Tetragonal TaNb3Zn4 from first principles

This crystal was built from TaPd (P4/nmm) by replacing Pd by Zn, then replacing 75% of the Ta by Nb in an ordered pattern.

The geometry is from r2SCAN (our DFT code, 500 eV cutoff) under symmetry constraints. Values from the hybrid HSE06 (our DFT code), PBEsol (our DFT code) and r2SCAN+D3(BJ)+SOC (our DFT code) follow a separate relaxation.

Computing times, on virtual CPUs of a shared AMD EPYC server
Method | k-points | One run
r2SCAN (our DFT code) | 8×8×8 | 90 s on 1 CPU
r2SCAN (GPAW) | 8×8×8 | not given
PBEsol (our DFT code) | 8×8×8 | 56 s on 1 CPU
mBEEF (VASP) | 8×8×8 | not given
r2SCAN+D3(BJ)+SOC (our DFT code) | 8×8×8 | 3.5 min on 4 CPUs
HSE03 (our DFT code) | 7×7×7 | 88 s on 6 CPUs
HSE06 (our DFT code) | 7×7×7 | 94 s on 6 CPUs
One run is the wall time to compute the 8-atom cell from scratch, at fixed geometry with those k-points, plus any analysis of its bands, orbitals and charges, which differs between methods.

HSE06 tends to make a metal's bands too wide and its moments too large, so a GGA is often nearer to measurement. The density of states is a broadened average over interpolated bands, and can be 20% or more from the value at the Fermi level itself.

Tetragonal, I4mm (No. 107), with a = 4.838 Å, c = 11.387 Å
Zn 2a (0, 0, 0.0606), 2a (0, 0, 0.5582), 4b (0, 1/2, 0.4403)
Nb 2a (0, 0, 0.8065), 4b (0, 1/2, 0.1929)
Ta 2a (0, 0, 0.3082)

At 0 K, PBEsol finds almost no stiffness against one strain. In r2SCAN it is unstable against its elements.

Property | Method and value
Formation energy (eV/atom) | r2SCAN gives 0.128, HSE06 gives 0.130, PBEsol gives 0.132, r2SCAN+D3(BJ)+SOC gives 0.134
Volume per atom (Å³) | r2SCAN gives 16.66, HSE06 gives 16.98, PBEsol gives 16.27, r2SCAN+D3(BJ)+SOC gives 16.31
Density of states within 0.4 eV of E_F (states/eV per atom) | r2SCAN gives 0.79, HSE06 gives 0.65, PBEsol gives 0.82, r2SCAN+D3(BJ)+SOC gives 0.78

It has no band gap in r2SCAN. It has none in HSE03 or HSE06 either. The machine-learned potential SevenNet-0 disagrees on the formation energy, giving −0.036 eV/atom.